Orthorhombic PbGd2NiO5 from first principles

This crystal was built from BaGd2NiO5 (Immm) by replacing Ba by Pb.

Method
We optimised the atoms and lattice with plane-wave PBEsol in VASP, keeping the symmetry. We then ran r2SCAN (VASP) on the result. For comparison we relaxed it with the machine-learned potential PET-OMat-S.

Computing times, on virtual CPUs of a shared Intel Xeon server
Method | k-points | One run
PBEsol (VASP) | 9×9×9 | not given
r2SCAN (VASP) | 9×9×9 | not given
HSE06 (VASP) | 5×5×5 | not given
PET-OMat-S | n/a | under 1 s on 1 CPU
PBEsol+DMFT (w2dynamics) | 10×10×10 | 55 min on 8 CPUs
One run is the wall time to compute the 9-atom cell from scratch, at fixed geometry with those k-points, plus any analysis of its bands, orbitals and charges, which differs between methods. DMFT's k-points and times are for primitive cells, which can have fewer atoms, and one run covers its bands and all the iterations of its loop.

A machine-learned potential finds that this structure, once disturbed, distorts and gains at least 49 meV per atom. Spin-orbit coupling is left out of the properties listed below, though the crystal holds Pb. PBEsol: Without U the 4f levels lie too near the Fermi level. r2SCAN: Without U the 4f levels lie too near the Fermi level. The spins were started parallel, and another order may lie lower.

Structure
The crystal is orthorhombic (Immm). Its primitive cell in JSON:
{"lattice_angstrom": [[-3.7532, 0.0, 0.0], [0.0, 5.7275, 0.0], [1.8766, -2.8638, -5.5717]], "species": ["O", "O", "O", "O", "O", "Ni", "Pb", "Gd", "Gd"], "fractional": [[0.0, 0.5, 0.0], [0.6437, 0.8832, 0.2874], [0.3563, 0.1168, 0.7126], [0.6437, 0.4042, 0.2874], [0.3563, 0.5958, 0.7126], [0.5, 0.5, 0.0], [0.0, 0.0, 0.0], [0.2034, 0.7034, 0.4068], [0.7966, 0.2966, 0.5932]]}

Properties
Property | PBEsol | PET-OMat-S | r2SCAN
Band gap (eV) | 0.00 | n/a | 0.24
Formation energy (eV/atom) | −2.299 | n/a | n/a
Spin moment per atom (μB) | 1.69 | n/a | 1.78
Volume per atom (Å³) | 13.31 | 14.10 | n/a

It has no band gap in PBEsol, and the states at the Fermi level are mainly Ni d. Dynamical mean-field theory (PBEsol+DMFT in w2dynamics; U = 8.9 eV and J = 0.93 eV on Ni d; a static U of 8 eV on O p; no 4f states) describes the paramagnet at 600 K. Such results depend on U and J, and a gap is typically 0.6 eV off. The paramagnet is an insulator, whose states are 43% Ni d just below the gap and 1% just above. It has a gap of about 1.1 eV and unscreened d moments of up to 1.8 μB.

Stability
At 0 K, PET-OMat-S finds it unstable, with imaginary vibration at the zone centre (down to 121i cm⁻¹).